Relaxed structures: Hf4MoC5

In Hf4MoC5, one Hf atom in 16 (site 1 of 2) was replaced by Ti, Y or Zr. All runs used one cell of 40 atoms, in which the atoms and the lattice relaxed.

Ti substituting for Hf (site 1 of 2) in Hf4MoC5 (R-3m), 1 in 16, relaxed in r2SCAN (doubtful: the cells may differ in a second way, such as a distortion that only some of them made, so their differences needn't come from the stated change):
{"group": "R3m", "cell": {"a": 6.473, "c": 39.442}, "sites": [["C", "3a", 0, 0, 0.1963], ["C", "3a", 0, 0, 0.4013], ["C", "3a", 0, 0, 0.5984], ["C", "3a", 0, 0, 0.8004], ["C", "3a", 0, 0, 0.9999], ["C", "9b", 0.0008, 0.5004, 0.9996], ["C", "9b", 0.0052, 0.5026, 0.5978], ["C", "9b", 0.1673, 0.3346, 0.7349], ["C", "9b", 0.1701, 0.3402, 0.1369], ["C", "9b", 0.1722, 0.3443, 0.5322], ["Hf", "3a", 0, 0, 0.1042], ["Hf", "3a", 0, 0, 0.2987], ["Hf", "3a", 0, 0, 0.7002], ["Hf", "9b", 0.0002, 0.5001, 0.2987], ["Hf", "9b", 0.0006, 0.5003, 0.897], ["Hf", "9b", 0.0008, 0.5004, 0.7005], ["Hf", "9b", 0.1674, 0.3348, 0.435], ["Mo", "3a", 0, 0, 0.498], ["Mo", "9b", 0.0356, 0.5178, 0.5014], ["Ti", "3a", 0, 0, 0.9001]]}

Ti substituting for Hf (site 1 of 2) in Hf4MoC5 (R-3m), 1 in 16, relaxed in PBEsol (doubtful: the cells may differ in a second way, such as a distortion that only some of them made, so their differences needn't come from the stated change):
{"group": "R3m", "cell": {"a": 6.423, "c": 39.177}, "sites": [["C", "3a", 0, 0, 0.0002], ["C", "3a", 0, 0, 0.199], ["C", "3a", 0, 0, 0.4018], ["C", "3a", 0, 0, 0.5986], ["C", "3a", 0, 0, 0.8042], ["C", "9b", 0.0011, 0.5006, 0.5983], ["C", "9b", 0.0044, 0.5022, 0.1962], ["C", "9b", 0.0102, 0.5051, 0.8014], ["C", "9b", 0.1671, 0.3341, 0.3337], ["C", "9b", 0.1693, 0.3385, 0.7357], ["Hf", "3a", 0, 0, 0.2997], ["Hf", "3a", 0, 0, 0.7014], ["Hf", "3a", 0, 0, 0.8964], ["Hf", "9b", 0.0001, 0.5001, 0.7012], ["Hf", "9b", 0.0008, 0.5004, 0.8981], ["Hf", "9b", 0.1669, 0.3337, 0.4361], ["Hf", "9b", 0.1669, 0.3338, 0.6328], ["Mo", "3a", 0, 0, 0.501], ["Mo", "9b", 0.181, 0.362, 0.8322], ["Ti", "3a", 0, 0, 0.1005]]}

Y substituting for Hf (site 1 of 2) in Hf4MoC5 (R-3m), 1 in 16, relaxed in r2SCAN (doubtful: the cells may differ in a second way, such as a distortion that only some of them made, so their differences needn't come from the stated change):
{"group": "R3m", "cell": {"a": 6.511, "c": 39.767}, "sites": [["C", "3a", 0, 0, 0.0002], ["C", "3a", 0, 0, 0.1987], ["C", "3a", 0, 0, 0.4016], ["C", "3a", 0, 0, 0.5989], ["C", "3a", 0, 0, 0.8033], ["C", "9b", 0.0005, 0.5003, 0.4015], ["C", "9b", 0.006, 0.503, 0.8017], ["C", "9b", 0.0183, 0.5092, 0.1959], ["C", "9b", 0.1673, 0.3345, 0.334], ["C", "9b", 0.1708, 0.3417, 0.9331], ["Hf", "3a", 0, 0, 0.1002], ["Hf", "3a", 0, 0, 0.3002], ["Hf", "3a", 0, 0, 0.7008], ["Hf", "9b", 0.0017, 0.5008, 0.8988], ["Hf", "9b", 0.1669, 0.3338, 0.4357], ["Hf", "9b", 0.167, 0.334, 0.6329], ["Hf", "9b", 0.167, 0.3341, 0.0341], ["Mo", "3a", 0, 0, 0.5015], ["Mo", "9b", 0.1802, 0.3604, 0.8319], ["Y", "3a", 0, 0, 0.8959]]}

Y substituting for Hf (site 1 of 2) in Hf4MoC5 (R-3m), 1 in 16, relaxed in PBEsol (doubtful: the cells may differ in a second way, such as a distortion that only some of them made, so their differences needn't come from the stated change):
{"group": "R3m", "cell": {"a": 6.458, "c": 39.5}, "sites": [["C", "3a", 0, 0, 0.1964], ["C", "3a", 0, 0, 0.4012], ["C", "3a", 0, 0, 0.5983], ["C", "3a", 0, 0, 0.8017], ["C", "3a", 0, 0, 0.9997], ["C", "9b", 0.0011, 0.5006, 0.9994], ["C", "9b", 0.0083, 0.5042, 0.4003], ["C", "9b", 0.167, 0.3339, 0.9317], ["C", "9b", 0.1688, 0.3377, 0.5314], ["C", "9b", 0.1738, 0.3477, 0.1377], ["Hf", "3a", 0, 0, 0.2992], ["Hf", "3a", 0, 0, 0.6997], ["Hf", "3a", 0, 0, 0.8992], ["Hf", "9b", 0.0002, 0.5001, 0.7004], ["Hf", "9b", 0.0003, 0.5001, 0.2993], ["Hf", "9b", 0.0003, 0.5002, 0.8978], ["Hf", "9b", 0.1673, 0.3346, 0.4348], ["Mo", "3a", 0, 0, 0.4995], ["Mo", "9b", 0.0202, 0.5101, 0.501], ["Y", "3a", 0, 0, 0.1035]]}

Zr substituting for Hf (site 1 of 2) in Hf4MoC5 (R-3m), 1 in 16, relaxed in r2SCAN (doubtful: the cells may differ in a second way, such as a distortion that only some of them made, so their differences needn't come from the stated change):
{"group": "R3m", "cell": {"a": 6.494, "c": 39.604}, "sites": [["C", "3a", 0, 0, 0.1997], ["C", "3a", 0, 0, 0.4014], ["C", "3a", 0, 0, 0.5987], ["C", "3a", 0, 0, 0.8039], ["C", "3a", 0, 0, 0.9999], ["C", "9b", 0.0008, 0.5004, 0.4015], ["C", "9b", 0.0049, 0.5025, 0.8019], ["C", "9b", 0.0081, 0.5041, 0.1965], ["C", "9b", 0.1668, 0.3336, 0.3334], ["C", "9b", 0.1669, 0.3338, 0.932], ["Hf", "3a", 0, 0, 0.1004], ["Hf", "3a", 0, 0, 0.2997], ["Hf", "3a", 0, 0, 0.7009], ["Hf", "9b", 0.0013, 0.5007, 0.8984], ["Hf", "9b", 0.167, 0.334, 0.6326], ["Hf", "9b", 0.1672, 0.3343, 0.4361], ["Hf", "9b", 0.1673, 0.3346, 0.0341], ["Mo", "3a", 0, 0, 0.5018], ["Mo", "9b", 0.1827, 0.3655, 0.8326], ["Zr", "3a", 0, 0, 0.896]]}

Zr substituting for Hf (site 1 of 2) in Hf4MoC5 (R-3m), 1 in 16, relaxed in PBEsol (doubtful: the cells may differ in a second way, such as a distortion that only some of them made, so their differences needn't come from the stated change):
{"group": "R3m", "cell": {"a": 6.443, "c": 39.342}, "sites": [["C", "3a", 0, 0, 0], ["C", "3a", 0, 0, 0.1958], ["C", "3a", 0, 0, 0.4015], ["C", "3a", 0, 0, 0.5984], ["C", "3a", 0, 0, 0.801], ["C", "9b", 0.0003, 0.5002, 0.9999], ["C", "9b", 0.0006, 0.5003, 0.4014], ["C", "9b", 0.1671, 0.3342, 0.9317], ["C", "9b", 0.1683, 0.3366, 0.5311], ["C", "9b", 0.1692, 0.3384, 0.137], ["Hf", "3a", 0, 0, 0.2992], ["Hf", "3a", 0, 0, 0.7004], ["Hf", "3a", 0, 0, 0.899], ["Hf", "9b", 0.0003, 0.5002, 0.7007], ["Hf", "9b", 0.0006, 0.5003, 0.8974], ["Hf", "9b", 0.0007, 0.5004, 0.2993], ["Hf", "9b", 0.167, 0.334, 0.4352], ["Mo", "3a", 0, 0, 0.4991], ["Mo", "9b", 0.0233, 0.5117, 0.5004], ["Zr", "3a", 0, 0, 0.1034]]}
